Relaxed structures: Te

The amount of Se in Te was varied, by putting it in place of one Te atom (site 1 of 2) in cells of 32, 16 and 8 atoms. In each cell the atoms and the lattice relaxed.

Te (P4/mmm), relaxed in PBE+D3 (GPAW):
{"group": "P4/mmm", "cell": {"a": 3.171, "c": 3.148}, "sites": [["Te", "1b", 0, 0, 0.5]]}

Te (started in P4/mmm), relaxed in r2SCAN+rVV10 (VASP):
{"group": "Cmmm", "cell": {"a": 4.494, "b": 4.495, "c": 3.165}, "sites": [["Te", "2d", 0, 0, 0.5]]}

Te (started in P4/mmm), relaxed in PBE+D3(BJ) (CP2K):
{"group": "Cmmm", "cell": {"a": 4.494, "b": 4.494, "c": 3.162}, "sites": [["Te", "2c", 0, 0.5, 0.5]]}

Se substituting for Te (site 1 of 2) in Te (P4/mmm), 3.12% Se, relaxed in PBEsol (VASP):
{"group": "Fmm2", "cell": {"a": 12.598, "b": 18.472, "c": 17.066}, "sites": [["Se", "4a", 0, 0, 0.8837], ["Te", "4a", 0, 0, 0.1218], ["Te", "4a", 0, 0, 0.3696], ["Te", "4a", 0, 0, 0.6259], ["Te", "8b", 0.25, 0.25, 0.1168], ["Te", "8b", 0.25, 0.25, 0.3668], ["Te", "8c", 0, 0.1173, 0.9921], ["Te", "8c", 0, 0.1225, 0.751], ["Te", "8c", 0, 0.1254, 0.242], ["Te", "8c", 0, 0.1283, 0.4949], ["Te", "8c", 0, 0.2443, 0.1143], ["Te", "8c", 0, 0.2465, 0.8665], ["Te", "8d", 0.2433, 0, 0.6231], ["Te", "8d", 0.2447, 0, 0.3726], ["Te", "16e", 0.2443, 0.1245, 0.4944], ["Te", "16e", 0.247, 0.1247, 0.7453]]}

Se substituting for Te (site 1 of 2) in Te (P4/mmm), 3.12% Se, relaxed in PBE+D3(BJ) (CP2K):
{"group": "Fmm2", "cell": {"a": 12.676, "b": 18.517, "c": 17.238}, "sites": [["Se", "4a", 0, 0, 0.875], ["Te", "4a", 0, 0, 0.1198], ["Te", "4a", 0, 0, 0.3703], ["Te", "4a", 0, 0, 0.6231], ["Te", "8b", 0.25, 0.25, 0.1189], ["Te", "8b", 0.25, 0.25, 0.3688], ["Te", "8c", 0, 0.12, 0.9912], ["Te", "8c", 0, 0.1215, 0.7495], ["Te", "8c", 0, 0.1254, 0.2437], ["Te", "8c", 0, 0.1263, 0.4954], ["Te", "8c", 0, 0.248, 0.1178], ["Te", "8c", 0, 0.2481, 0.8685], ["Te", "8d", 0.2482, 0, 0.6211], ["Te", "8d", 0.2493, 0, 0.3712], ["Te", "16e", 0.2484, 0.1245, 0.4946], ["Te", "16e", 0.249, 0.1245, 0.7453]]}

Se substituting for Te (site 1 of 2) in Te (P4/mmm), 6.25% Se, relaxed in PBEsol (VASP):
{"group": "Fmm2", "cell": {"a": 12.482, "b": 17.847, "c": 8.85}, "sites": [["Se", "4a", 0, 0, 0.2243], ["Te", "4a", 0, 0, 0.7446], ["Te", "8b", 0.25, 0.25, 0.2654], ["Te", "8c", 0, 0.12, 0.0129], ["Te", "8c", 0, 0.1239, 0.4985], ["Te", "8c", 0, 0.2462, 0.7734], ["Te", "8d", 0.2486, 0, 0.745], ["Te", "16e", 0.2476, 0.1237, 0.5052]]}

Se substituting for Te (site 1 of 2) in Te (P4/mmm), 12.5% Se, relaxed in PBEsol (VASP):
8
Lattice="-3.1152 4.4305 0 -3.1152 -4.4305 0 3.1152 0 8.6874" pbc="T T T"
Te -4.673 -0.04 0.02
Te -1.558 0.039 0.02
Te -1.558 -2.221 2.192
Te -1.558 2.21 2.325
Te -1.558 -0.04 4.498
Te 1.558 0.039 4.497
Se -1.558 -2.208 6.602
Te -1.558 2.22 6.602

Se substituting for Te (site 1 of 2) in Te (P4/mmm), 12.5% Se, relaxed in PBE+D3 (GPAW):
8
Lattice="-3.1285 4.4097 0 -3.1285 -4.4097 0 3.1285 0 8.8302" pbc="T T T"
Te -4.693 -0.029 0.026
Te -1.564 0.024 0.034
Te -1.564 -2.249 2.238
Te -1.564 2.16 2.354
Te -1.564 -0.029 4.566
Te 1.564 0.024 4.558
Se -1.564 -2.141 6.711
Te -1.564 2.24 6.711

Se substituting for Te (site 1 of 2) in Te (P4/mmm), 12.5% Se, relaxed in r2SCAN+rVV10 (VASP):
8
Lattice="-3.1117 4.4529 0 -3.1117 -4.4529 0 3.1117 0 8.9874" pbc="T T T"
Te -4.668 -0.026 0.004
Te -1.556 0.007 0.038
Te -1.556 -2.444 2.278
Te -1.556 2.009 2.395
Te 1.556 0.007 4.636
Te -1.556 -0.026 4.669
Se -1.556 -1.926 6.83
Te -1.556 2.401 6.83

Se substituting for Te (site 1 of 2) in Te (P4/mmm), 12.5% Se, relaxed in PBE+D3(BJ) (CP2K):
8
Lattice="-3.1394 4.4032 0 -3.1394 -4.4032 0 3.1394 0 8.8691" pbc="T T T"
Te -4.709 -0.044 0.023
Te -1.57 0.044 0.023
Te -1.57 -2.201 2.239
Te -1.57 2.202 2.373
Te -1.57 -0.044 4.589
Te 1.57 0.044 4.589
Se -1.57 -2.201 6.741
Te -1.57 2.201 6.741
